Relaxed structures: MgCd2HgSe4

In MgCd2HgSe4, a fraction x of the Cd atoms was replaced by Pb. Every composition used one cell of 8 atoms with 2 of these sites, and the atoms and the lattice relaxed.

MgCd2HgSe4 (I-42m), relaxed in PBEsol (GPAW):
{"group": "I-42m", "cell": {"a": 6.045, "c": 12.153}, "sites": [["Cd", "4d", 0, 0.5, 0.25], ["Hg", "2b", 0, 0, 0.5], ["Mg", "2a", 0, 0, 0], ["Se", "8i", 0.2435, 0.2435, 0.8757]]}

MgCd2HgSe4 (I-42m), relaxed in LDA (SIESTA):
{"group": "I-42m", "cell": {"a": 5.991, "c": 12.135}, "sites": [["Cd", "4d", 0, 0.5, 0.25], ["Hg", "2b", 0, 0, 0.5], ["Mg", "2a", 0, 0, 0], ["Se", "8i", 0.2438, 0.2438, 0.8759]]}

MgCdPbHgSe4 (I-4), relaxed in r2SCAN (VASP):
{"group": "I-4", "cell": {"a": 6.285, "c": 12.493}, "sites": [["Cd", "2c", 0, 0.5, 0.25], ["Hg", "2b", 0, 0, 0.5], ["Mg", "2a", 0, 0, 0], ["Pb", "2d", 0, 0.5, 0.75], ["Se", "8g", 0.2223, 0.7387, 0.1142]]}

MgCdPbHgSe4 (I-4), relaxed in LDA (SIESTA):
{"group": "I-4", "cell": {"a": 6.214, "c": 12.308}, "sites": [["Cd", "2c", 0, 0.5, 0.25], ["Hg", "2b", 0, 0, 0.5], ["Mg", "2a", 0, 0, 0], ["Pb", "2d", 0, 0.5, 0.75], ["Se", "8g", 0.2237, 0.7354, 0.1145]]}

MgPb2HgSe4 (I-42m), unstable to distortion according to a learned potential, relaxed in r2SCAN (VASP):
{"group": "I-42m", "cell": {"a": 6.339, "c": 13.339}, "sites": [["Hg", "2b", 0, 0, 0.5], ["Mg", "2a", 0, 0, 0], ["Pb", "4d", 0, 0.5, 0.25], ["Se", "8i", 0.2421, 0.2421, 0.8936]]}

MgPb2HgSe4 (I-42m), unstable to distortion according to a learned potential, relaxed in HSE06 (VASP):
{"group": "I-42m", "cell": {"a": 6.361, "c": 13.285}, "sites": [["Hg", "2b", 0, 0, 0.5], ["Mg", "2a", 0, 0, 0], ["Pb", "4d", 0, 0.5, 0.25], ["Se", "8i", 0.243, 0.243, 0.8934]]}

MgPb2HgSe4 (I-42m), unstable to distortion according to a learned potential, relaxed in LDA (SIESTA):
{"group": "I-42m", "cell": {"a": 6.294, "c": 13.089}, "sites": [["Hg", "2b", 0, 0, 0.5], ["Mg", "2a", 0, 0, 0], ["Pb", "4d", 0, 0.5, 0.25], ["Se", "8i", 0.2446, 0.2446, 0.8937]]}
